Relaxed structures: Pd

In pure Pd, one Pd atom in 27 was replaced by Cu, Ag or Pt. All runs used one cell of 27 atoms, in which the atoms and the lattice relaxed.

Cu substituting for Pd in Pd (Fm-3m), 1 in 27, relaxed in r2SCAN (VASP):
{"group": "Fm-3m", "cell": {"a": 11.704}, "sites": [["Cu", "4a", 0, 0, 0], ["Pd", "24e", 0, 0, 0.3333], ["Pd", "32f", 0.1666, 0.1666, 0.3334], ["Pd", "48h", 0, 0.1649, 0.1649]]}

Pt substituting for Pd in Pd (Fm-3m), 1 in 27, relaxed in r2SCAN (VASP):
{"group": "Fm-3m", "cell": {"a": 11.735}, "sites": [["Pd", "24e", 0, 0, 0.3336], ["Pd", "32f", 0.1667, 0.1667, 0.3333], ["Pd", "48h", 0, 0.1667, 0.1667], ["Pt", "4a", 0, 0, 0]]}
